Relaxed structures: InGa3O6

In InGa3O6, every In atom was replaced by Al, Y or Gd. Each began in the structure of InGa3O6, and the atoms and the lattice relaxed within its symmetry.

YGa3O6 (R3), held on the lattice of InGa3O6, relaxed in PBE:
{"group": "R3", "cell": {"a": 5.189, "c": 13.882}, "sites": [["Ga", "3a", 0, 0, 0.3502], ["Ga", "3a", 0, 0, 0.6478], ["Ga", "3a", 0, 0, 0.858], ["O", "9b", 0.0244, 0.6767, 0.9218], ["O", "9b", 0.077, 0.3578, 0.4164], ["Y", "3a", 0, 0, 0.1296]]}
